Cubic Sr2TiPbO6 from first principles

Sr2TiPbO6 was built from Ba2TiSnO6 (R3m; itself made from BaTiO3 by substitution) by replacing Sn by Pb, then replacing Ba by Sr.

Method
VASP relaxed the cell in PBE, with PBE PAW potentials (O, Ti_sv, Sr_sv, Pb_d), a 520 eV cutoff, Gaussian smearing of 0.02 eV. That geometry also served for the hybrid r2SCAN0 (VASP). A copy was also relaxed with the machine-learned potential SevenNet-0.

A machine-learned potential finds that this structure, once disturbed, distorts and gains at least 40 meV per atom. The r2SCAN0 k-mesh misses a band edge, which was reached by a step of 0.57 eV along the PBE bands. Spin-orbit coupling is left out of the properties listed below, though the crystal holds Pb.

Properties
Method | Band gap (eV) | Formation energy (eV/atom) | Volume per atom (Å³) | Bulk modulus (GPa)
PBE | 1.65 | −2.371 | 13.86 | 138
r2SCAN0 | 4.15 | n/a | n/a | n/a
SevenNet-0 | n/a | −2.401 | 13.82 | 127

In PBE the gap is indirect; the valence edge is mainly O p; the conduction edge is mainly Ti d and Pb s.

Stability
At 0 K, PBE finds it unstable, with imaginary vibration at the zone centre (down to 169i cm⁻¹).

Structure
The crystal is cubic (Fm-3m). Its primitive cell in POSCAR format:
Sr2TiPbO6
1.0
2.9044 1.6769 4.7429
-2.9044 1.6769 4.7429
0 -3.3537 4.7429
O Ti Pb Sr
6 1 1 2
Direct
0.5144 0.9914 0.5144
0.9914 0.5144 0.5144
0.5144 0.5144 0.9914
0.9914 0.5144 0.9914
0.5144 0.9914 0.9914
0.9914 0.9914 0.5144
0.7529 0.7529 0.7529
0.2529 0.2529 0.2529
0.0029 0.0029 0.0029
0.5029 0.5029 0.5029

Computing times, on virtual CPUs of a shared server
Method | k-points | One run
PBE (VASP) | 5×5×5 | 92 s on 1 CPU
SCAN (VASP) | 5×5×5 | 3.8 min on 1 CPU
r2SCAN0 (VASP) | 3×3×3 | 5.2 min on 4 CPUs
One run is the wall time to compute the 10-atom cell from scratch, at fixed geometry with those k-points, plus any analysis of its bands, orbitals and charges, which differs between methods.